Relaxed structures: K2ClBr

Superlattices of K2ClBr and K2ClI were built with (11-20) interfaces. Each has n planes of Br and then n of I, and n was varied. Indices refer to the conventional cell of the ordered crystal (R-3m). On the cubic axes of the simpler crystal in which Cl and Br aren't told apart, (11-20) is of the type {110}. Each stands free: its atoms and lattice relaxed, so the two kinds of layer share one in-plane lattice. The two pure crystals are given unstrained, in the same structure.

K4Cl2IBr (P2/m), 3 + 3 superlattice, relaxed in LDA (VASP):
{"group": "P2/m", "cell": {"a": 7.757, "b": 13.443, "c": 7.794, "beta": 109.44}, "sites": [["Br", "1b", 0, 0.5, 0], ["Br", "2j", 0.5, 0.3357, 0], ["Cl", "1c", 0, 0, 0.5], ["Cl", "1h", 0.5, 0.5, 0.5], ["Cl", "2k", 0, 0.3394, 0.5], ["Cl", "2l", 0.5, 0.173, 0.5], ["I", "1d", 0.5, 0, 0], ["I", "2i", 0, 0.1671, 0], ["K", "2m", 0.2621, 0, 0.2876], ["K", "2n", 0.2457, 0.5, 0.7417], ["K", "4o", 0.2457, 0.1743, 0.7231], ["K", "4o", 0.2596, 0.3402, 0.2658]]}

K2ClI (R-3m), relaxed in LDA (VASP):
{"group": "R-3m", "cell": {"a": 4.543, "c": 22.527}, "sites": [["Cl", "3b", 0, 0, 0.5], ["I", "3a", 0, 0, 0], ["K", "6c", 0, 0, 0.2396]]}
